Relaxed structures: InMoN2

In InMoN2, every In atom was replaced by La, Er or Bi. Each began in the structure of InMoN2, and the atoms and the lattice relaxed within its symmetry.

InMoN2 (R-3m), unstable to distortion according to a learned potential, relaxed in PBEsol (VASP):
{"group": "R-3m", "cell": {"a": 2.966, "c": 19.992}, "sites": [["In", "3a", 0, 0, 0], ["Mo", "3b", 0, 0, 0.5], ["N", "6c", 0, 0, 0.2246]]}

InMoN2 (R-3m), unstable to distortion according to a learned potential, relaxed in mBEEF (VASP):
{"group": "R-3m", "cell": {"a": 2.98, "c": 20.797}, "sites": [["In", "3a", 0, 0, 0], ["Mo", "3b", 0, 0, 0.5], ["N", "6c", 0, 0, 0.2209]]}

LaMoN2 (R-3m), unstable to distortion according to a learned potential, relaxed in r2SCAN (VASP):
{"group": "R-3m", "cell": {"a": 3.282, "c": 16.762}, "sites": [["La", "3a", 0, 0, 0], ["Mo", "3b", 0, 0, 0.5], ["N", "6c", 0, 0, 0.2333]]}

BiMoN2 (R-3m), unstable to distortion according to a learned potential, relaxed in r2SCAN (VASP):
{"group": "R-3m", "cell": {"a": 3.067, "c": 20.501}, "sites": [["Bi", "3a", 0, 0, 0], ["Mo", "3b", 0, 0, 0.5], ["N", "6c", 0, 0, 0.2218]]}

BiMoN2 (R-3m), unstable to distortion according to a learned potential, relaxed in mBEEF (VASP):
{"group": "R-3m", "cell": {"a": 3.04, "c": 21.096}, "sites": [["Bi", "3a", 0, 0, 0], ["Mo", "3b", 0, 0, 0.5], ["N", "6c", 0, 0, 0.2197]]}

LaMoN2 (R-3m), held on the lattice of InMoN2, relaxed in PBEsol (VASP):
{"group": "R-3m", "cell": {"a": 2.966, "c": 19.991}, "sites": [["La", "3a", 0, 0, 0], ["Mo", "3b", 0, 0, 0.5], ["N", "6c", 0, 0, 0.2305]]}

LaMoN2 (R-3m), held on the lattice of InMoN2, relaxed in r2SCAN (VASP):
{"group": "R-3m", "cell": {"a": 2.992, "c": 20.427}, "sites": [["La", "3a", 0, 0, 0], ["Mo", "3b", 0, 0, 0.5], ["N", "6c", 0, 0, 0.2289]]}
